Relaxed structures: ScNi2Cu4

Films of ScNi2Cu4 with (101) faces were cut to different thicknesses. Each has the bulk's composition, and bare surfaces. Indices refer to the conventional cell of the ordered crystal (I4/mmm). The in-plane lattice was held at the bulk's, and all atoms relaxed.

ScNi2Cu4 (I4/mmm), relaxed in PBEsol:
{"group": "I4/mmm", "cell": {"a": 6.074, "c": 4.702}, "sites": [["Cu", "8h", 0.1964, 0.1964, 0.5], ["Ni", "4d", 0, 0.5, 0.25], ["Sc", "2a", 0, 0, 0]]}

The (101) surface of ScNi2Cu4 (I4/mmm), 3.7 Å film, relaxed in r2SCAN:
7
Lattice="4.9167 0 0 -1.1337 4.7843 0 0 0 15.258" pbc="T T F"
Cu 0.321 1.277 6.485
Cu 2.614 4.177 6.485
Ni 0.245 3.694 6.804
Sc 2.649 1.793 7.629
Ni -0.997 4.676 8.454
Cu 0.061 2.309 8.773
Cu 1.551 4.193 8.773

The (101) surface of ScNi2Cu4 (I4/mmm), 3.7 Å film, relaxed in PBEsol:
7
Lattice="4.8962 0 0 -1.1289 4.7643 0 0 0 15.258" pbc="T T F"
Cu 0.325 1.271 6.493
Cu 2.605 4.155 6.493
Ni 0.24 3.682 6.797
Sc 2.638 1.785 7.629
Ni -0.989 4.653 8.461
Cu 0.055 2.3 8.765
Cu 1.542 4.18 8.765

The (101) surface of ScNi2Cu4 (I4/mmm), 7.4 Å film, relaxed in r2SCAN:
14
Lattice="4.9167 0 0 -1.1337 4.7843 0 0 0 18.9764" pbc="T T F"
Cu 0.305 1.281 6.501
Cu 2.606 4.192 6.501
Ni 0.217 3.716 6.74
Sc 2.623 1.814 7.684
Ni -0.938 4.63 8.531
Cu 0.035 2.328 8.76
Cu 1.526 4.214 8.76
Cu 1.506 1.165 10.217
Cu 2.997 3.051 10.217
Ni 3.969 0.749 10.445
Sc 0.409 3.565 11.292
Ni 2.815 1.662 12.236
Cu 0.425 1.186 12.475
Cu 2.727 4.097 12.475

The (101) surface of ScNi2Cu4 (I4/mmm), 7.4 Å film, relaxed in PBEsol:
14
Lattice="4.8962 0 0 -1.1289 4.7643 0 0 0 18.9764" pbc="T T F"
Cu 0.307 1.277 6.513
Cu 2.595 4.171 6.513
Ni 0.214 3.702 6.746
Sc 2.613 1.805 7.692
Ni -0.934 4.61 8.536
Cu 0.033 2.319 8.762
Cu 1.519 4.197 8.762
Cu 1.5 1.159 10.214
Cu 2.986 3.037 10.214
Ni 3.953 0.746 10.44
Sc 0.406 3.551 11.285
Ni 2.804 1.654 12.23
Cu 0.423 1.185 12.463
Cu 2.711 4.079 12.463

The (101) surface of ScNi2Cu4 (I4/mmm), 11.2 Å film, relaxed in r2SCAN:
21
Lattice="4.9167 0 0 -1.1337 4.7843 0 0 0 22.6947" pbc="T T F"
Cu 0.302 1.282 6.494
Cu 2.605 4.195 6.494
Ni 0.225 3.71 6.731
Sc 2.624 1.813 7.672
Ni -0.941 4.632 8.515
Cu 0.027 2.337 8.753
Cu 1.515 4.22 8.753
Cu 1.506 1.167 10.213
Cu 2.994 3.05 10.213
Ni 3.968 0.75 10.409
Sc 0.382 3.586 11.347
Ni 2.846 1.637 12.286
Cu 0.392 1.22 12.482
Cu 2.686 4.121 12.482
Cu 1.871 0.05 13.942
Cu 4.166 2.952 13.942
Ni 1.705 2.54 14.18
Sc 4.19 0.574 15.023
Ni 0.539 3.461 15.964
Cu 1.596 1.105 16.201
Cu 3.076 2.977 16.201

The (101) surface of ScNi2Cu4 (I4/mmm), 11.2 Å film, relaxed in PBEsol:
21
Lattice="4.8962 0 0 -1.1289 4.7643 0 0 0 22.6947" pbc="T T F"
Cu 0.305 1.278 6.513
Cu 2.594 4.173 6.513
Ni 0.221 3.697 6.743
Sc 2.614 1.804 7.689
Ni -0.937 4.612 8.528
Cu 0.025 2.328 8.763
Cu 1.508 4.203 8.763
Cu 1.5 1.16 10.218
Cu 2.984 3.037 10.218
Ni 3.952 0.747 10.413
Sc 0.38 3.571 11.347
Ni 2.834 1.631 12.282
Cu 0.39 1.217 12.476
Cu 2.673 4.104 12.476
Cu 1.864 0.049 13.932
Cu 4.149 2.939 13.932
Ni 1.698 2.529 14.167
Sc 4.172 0.573 15.005
Ni 0.54 3.445 15.952
Cu 1.585 1.099 16.182
Cu 3.063 2.969 16.182
